Relaxed structures: TaMoS2Se2

In TaMoS2Se2, one Se atom in 12 (site 1 of 4) was replaced by P, Sb or I. All runs used one cell of 36 atoms, in which the atoms and the lattice relaxed.

TaMoS2Se2 (P3m1), relaxed in r2SCAN+D3(BJ):
{"group": "P3m1", "cell": {"a": 3.312, "c": 25.21}, "sites": [["Mo", "1c", "2/3", "1/3", 0.3685], ["Mo", "1c", "2/3", "1/3", 0.8784], ["S", "1a", 0, 0, 0.3093], ["S", "1a", 0, 0, 0.9376], ["S", "1c", "2/3", "1/3", 0.1895], ["S", "1c", "2/3", "1/3", 0.69], ["Se", "1a", 0, 0, 0.4345], ["Se", "1a", 0, 0, 0.8124], ["Se", "1c", "2/3", "1/3", 0.0605], ["Se", "1c", "2/3", "1/3", 0.5611], ["Ta", "1a", 0, 0, 0.1289], ["Ta", "1a", 0, 0, 0.6294]]}

TaMoS2Se2 (P3m1), relaxed in rVV10:
{"group": "P3m1", "cell": {"a": 3.361, "c": 25.402}, "sites": [["Mo", "1b", "1/3", "2/3", 0.1213], ["Mo", "1b", "1/3", "2/3", 0.6319], ["S", "1a", 0, 0, 0.0619], ["S", "1a", 0, 0, 0.6914], ["S", "1b", "1/3", "2/3", 0.3094], ["S", "1b", "1/3", "2/3", 0.81], ["Se", "1a", 0, 0, 0.1883], ["Se", "1a", 0, 0, 0.565], ["Se", "1b", "1/3", "2/3", 0.4395], ["Se", "1b", "1/3", "2/3", 0.9402], ["Ta", "1a", 0, 0, 0.3703], ["Ta", "1a", 0, 0, 0.8709]]}

P substituting for Se (site 1 of 4) in TaMoS2Se2 (P3m1), 1 in 12, relaxed in r2SCAN+D3(BJ):
{"group": "P31m", "cell": {"a": 5.74, "c": 25.061}, "sites": [["Mo", "3c", 0, 0.6667, 0.878], ["Mo", "3c", 0, 0.6719, 0.3702], ["P", "1a", 0, 0, 0.4305], ["S", "1a", 0, 0, 0.3095], ["S", "1a", 0, 0, 0.9375], ["S", "2b", "1/3", "2/3", 0.3118], ["S", "2b", "1/3", "2/3", 0.9375], ["S", "3c", 0, 0.6662, 0.6885], ["S", "3c", 0, 0.6668, 0.1911], ["Se", "1a", 0, 0, 0.8116], ["Se", "2b", "1/3", "2/3", 0.4363], ["Se", "2b", "1/3", "2/3", 0.8116], ["Se", "3c", 0, 0.6666, 0.0613], ["Se", "3c", 0, 0.6678, 0.5587], ["Ta", "1a", 0, 0, 0.1302], ["Ta", "1a", 0, 0, 0.6278], ["Ta", "2b", "1/3", "2/3", 0.1303], ["Ta", "2b", "1/3", "2/3", 0.6273]]}

P substituting for Se (site 1 of 4) in TaMoS2Se2 (P3m1), 1 in 12, relaxed in rVV10:
{"group": "P31m", "cell": {"a": 5.824, "c": 25.257}, "sites": [["Mo", "3c", 0, 0.6667, 0.8783], ["Mo", "3c", 0, 0.6722, 0.3698], ["P", "1a", 0, 0, 0.4305], ["S", "1a", 0, 0, 0.3086], ["S", "1a", 0, 0, 0.9381], ["S", "2b", "1/3", "2/3", 0.311], ["S", "2b", "1/3", "2/3", 0.9381], ["S", "3c", 0, 0.6662, 0.6893], ["S", "3c", 0, 0.6669, 0.1916], ["Se", "1a", 0, 0, 0.811], ["Se", "2b", "1/3", "2/3", 0.4367], ["Se", "2b", "1/3", "2/3", 0.811], ["Se", "3c", 0, 0.6665, 0.0606], ["Se", "3c", 0, 0.6679, 0.5583], ["Ta", "1a", 0, 0, 0.1303], ["Ta", "1a", 0, 0, 0.6283], ["Ta", "2b", "1/3", "2/3", 0.1305], ["Ta", "2b", "1/3", "2/3", 0.6277]]}

Sb substituting for Se (site 1 of 4) in TaMoS2Se2 (P3m1), 1 in 12, relaxed in r2SCAN+D3(BJ):
{"group": "P31m", "cell": {"a": 5.756, "c": 25.283}, "sites": [["Mo", "3c", 0, 0.6621, 0.3633], ["Mo", "3c", 0, 0.6667, 0.8796], ["S", "1a", 0, 0, 0.3085], ["S", "1a", 0, 0, 0.9385], ["S", "2b", "1/3", "2/3", 0.3056], ["S", "2b", "1/3", "2/3", 0.9385], ["S", "3c", 0, 0.6667, 0.1891], ["S", "3c", 0, 0.6671, 0.6915], ["Sb", "1a", 0, 0, 0.4411], ["Se", "1a", 0, 0, 0.8139], ["Se", "2b", "1/3", "2/3", 0.4303], ["Se", "2b", "1/3", "2/3", 0.8139], ["Se", "3c", 0, 0.6662, 0.5631], ["Se", "3c", 0, 0.6666, 0.0607], ["Ta", "1a", 0, 0, 0.1288], ["Ta", "1a", 0, 0, 0.631], ["Ta", "2b", "1/3", "2/3", 0.1288], ["Ta", "2b", "1/3", "2/3", 0.6312]]}

Sb substituting for Se (site 1 of 4) in TaMoS2Se2 (P3m1), 1 in 12, relaxed in rVV10:
{"group": "P31m", "cell": {"a": 5.838, "c": 25.499}, "sites": [["Mo", "3c", 0, 0.6627, 0.3629], ["Mo", "3c", 0, 0.6667, 0.8798], ["S", "1a", 0, 0, 0.3075], ["S", "1a", 0, 0, 0.939], ["S", "2b", "1/3", "2/3", 0.3047], ["S", "2b", "1/3", "2/3", 0.9389], ["S", "3c", 0, 0.6667, 0.1893], ["S", "3c", 0, 0.6672, 0.6924], ["Sb", "1a", 0, 0, 0.4422], ["Se", "1a", 0, 0, 0.8132], ["Se", "2b", "1/3", "2/3", 0.4306], ["Se", "2b", "1/3", "2/3", 0.8132], ["Se", "3c", 0, 0.6659, 0.5629], ["Se", "3c", 0, 0.6666, 0.0599], ["Ta", "1a", 0, 0, 0.1288], ["Ta", "1a", 0, 0, 0.6315], ["Ta", "2b", "1/3", "2/3", 0.1288], ["Ta", "2b", "1/3", "2/3", 0.6318]]}

I substituting for Se (site 1 of 4) in TaMoS2Se2 (P3m1), 1 in 12, relaxed in r2SCAN+D3(BJ):
{"group": "P31m", "cell": {"a": 5.757, "c": 25.146}, "sites": [["I", "1a", 0, 0, 0.4446], ["Mo", "3c", 0, 0.659, 0.3674], ["Mo", "3c", 0, 0.6667, 0.8782], ["S", "1a", 0, 0, 0.3104], ["S", "1a", 0, 0, 0.9374], ["S", "2b", "1/3", "2/3", 0.3074], ["S", "2b", "1/3", "2/3", 0.9374], ["S", "3c", 0, 0.6667, 0.1897], ["S", "3c", 0, 0.6672, 0.6897], ["Se", "1a", 0, 0, 0.8121], ["Se", "2b", "1/3", "2/3", 0.4336], ["Se", "2b", "1/3", "2/3", 0.8121], ["Se", "3c", 0, 0.6649, 0.561], ["Se", "3c", 0, 0.6667, 0.0607], ["Ta", "1a", 0, 0, 0.129], ["Ta", "1a", 0, 0, 0.629], ["Ta", "2b", "1/3", "2/3", 0.129], ["Ta", "2b", "1/3", "2/3", 0.6295]]}

I substituting for Se (site 1 of 4) in TaMoS2Se2 (P3m1), 1 in 12, relaxed in rVV10:
{"group": "P31m", "cell": {"a": 5.84, "c": 25.382}, "sites": [["I", "1a", 0, 0, 0.4448], ["Mo", "3c", 0, 0.6582, 0.3664], ["Mo", "3c", 0, 0.6666, 0.8786], ["S", "1a", 0, 0, 0.3093], ["S", "1a", 0, 0, 0.938], ["S", "2b", "1/3", "2/3", 0.306], ["S", "2b", "1/3", "2/3", 0.9381], ["S", "3c", 0, 0.6667, 0.1897], ["S", "3c", 0, 0.6673, 0.691], ["Se", "1a", 0, 0, 0.8118], ["Se", "2b", "1/3", "2/3", 0.4337], ["Se", "2b", "1/3", "2/3", 0.8118], ["Se", "3c", 0, 0.6646, 0.5611], ["Se", "3c", 0, "2/3", 0.0597], ["Ta", "1a", 0, 0, 0.1288], ["Ta", "1a", 0, 0, 0.6298], ["Ta", "2b", "1/3", "2/3", 0.1288], ["Ta", "2b", "1/3", "2/3", 0.6305]]}
